Relaxed structures: CdP2

Biaxial strain was applied to CdP2 in the (100) plane. Positive strain is tensile. The atoms and the rest of the lattice relaxed, so that the only stress is the imposed one.

CdP2 (Pna21), relaxed in HSE06 (VASP):
{"group": "Pna2_1", "cell": {"a": 9.94, "b": 5.438, "c": 5.2}, "sites": [["Cd", "4a", 0.1521, 0.9009, 0.9996], ["P", "4a", 0.0061, 0.2758, 0.8504], ["P", "4a", 0.119, 0.5595, 0.6538]]}

CdP2 (Pna21), -1% biaxial strain in the (100) plane, relaxed in HSE06 (VASP):
{"group": "Pna2_1", "cell": {"a": 10.022, "b": 5.384, "c": 5.148}, "sites": [["Cd", "4a", 0.1534, 0.9012, 0.0004], ["P", "4a", 0.0058, 0.2733, 0.8506], ["P", "4a", 0.1188, 0.5577, 0.6528]]}

CdP2 (Pna21), -1% biaxial strain in the (100) plane, relaxed in PBEsol (Quantum ESPRESSO):
{"group": "Pna2_1", "cell": {"a": 9.956, "b": 5.335, "c": 5.107}, "sites": [["Cd", "4a", 0.154, 0.8996, 0.0005], ["P", "4a", 0.006, 0.2687, 0.8497], ["P", "4a", 0.1207, 0.5588, 0.6536]]}

CdP2 (Pna21), -1% biaxial strain in the (100) plane, relaxed in r2SCAN (VASP):
{"group": "Pna2_1", "cell": {"a": 10.021, "b": 5.375, "c": 5.142}, "sites": [["Cd", "4a", 0.1538, 0.8996, 0.0003], ["P", "4a", 0.0061, 0.272, 0.851], ["P", "4a", 0.1192, 0.5568, 0.6525]]}

CdP2 (Pna21), +1% biaxial strain in the (100) plane, relaxed in HSE06 (VASP):
{"group": "Pna2_1", "cell": {"a": 9.859, "b": 5.493, "c": 5.252}, "sites": [["Cd", "4a", 0.1509, 0.9005, 0.9988], ["P", "4a", 0.0064, 0.2781, 0.8502], ["P", "4a", 0.1192, 0.561, 0.6548]]}

CdP2 (Pna21), +1% biaxial strain in the (100) plane, relaxed in PBEsol (Quantum ESPRESSO):
{"group": "Pna2_1", "cell": {"a": 9.783, "b": 5.443, "c": 5.21}, "sites": [["Cd", "4a", 0.1511, 0.8989, 0.9988], ["P", "4a", 0.0068, 0.2737, 0.8494], ["P", "4a", 0.1214, 0.5623, 0.6557]]}

CdP2 (Pna21), +1% biaxial strain in the (100) plane, relaxed in r2SCAN (VASP):
{"group": "Pna2_1", "cell": {"a": 9.852, "b": 5.484, "c": 5.246}, "sites": [["Cd", "4a", 0.1511, 0.899, 0.9986], ["P", "4a", 0.0068, 0.2769, 0.8506], ["P", "4a", 0.1197, 0.5602, 0.6546]]}

CdP2 (Pna21), +2% biaxial strain in the (100) plane, relaxed in HSE06 (VASP):
{"group": "Pna2_1", "cell": {"a": 9.781, "b": 5.547, "c": 5.304}, "sites": [["Cd", "4a", 0.1497, 0.8999, 0.9982], ["P", "4a", 0.0067, 0.2803, 0.85], ["P", "4a", 0.1193, 0.5624, 0.6556]]}

CdP2 (Pna21), +2% biaxial strain in the (100) plane, relaxed in PBEsol (Quantum ESPRESSO):
{"group": "Pna2_1", "cell": {"a": 9.697, "b": 5.497, "c": 5.262}, "sites": [["Cd", "4a", 0.1498, 0.8983, 0.9979], ["P", "4a", 0.0072, 0.276, 0.8492], ["P", "4a", 0.1216, 0.5638, 0.6566]]}

CdP2 (Pna21), +2% biaxial strain in the (100) plane, relaxed in r2SCAN (VASP):
{"group": "Pna2_1", "cell": {"a": 9.768, "b": 5.538, "c": 5.297}, "sites": [["Cd", "4a", 0.1499, 0.8985, 0.9978], ["P", "4a", 0.0071, 0.2791, 0.8504], ["P", "4a", 0.1199, 0.5617, 0.6556]]}

CdP2 (Pna21), +2% biaxial strain in the (100) plane, other dimensions held, relaxed in HSE06 (VASP):
{"group": "Pna2_1", "cell": {"a": 9.941, "b": 5.547, "c": 5.304}, "sites": [["Cd", "4a", 0.1501, 0.9008, 0.9993], ["P", "4a", 0.0064, 0.28, 0.85], ["P", "4a", 0.1187, 0.5609, 0.6545]]}

CdP2 (Pna21), +2% biaxial strain in the (100) plane, other dimensions held, relaxed in PBEsol (Quantum ESPRESSO):
{"group": "Pna2_1", "cell": {"a": 9.869, "b": 5.497, "c": 5.262}, "sites": [["Cd", "4a", 0.1503, 0.8993, 0.9992], ["P", "4a", 0.0068, 0.2756, 0.8492], ["P", "4a", 0.121, 0.5621, 0.6554]]}

CdP2 (Pna21), +2% biaxial strain in the (100) plane, other dimensions held, relaxed in r2SCAN (VASP):
{"group": "Pna2_1", "cell": {"a": 9.937, "b": 5.538, "c": 5.297}, "sites": [["Cd", "4a", 0.1503, 0.8993, 0.9991], ["P", "4a", 0.0068, 0.2787, 0.8503], ["P", "4a", 0.1193, 0.5601, 0.6544]]}
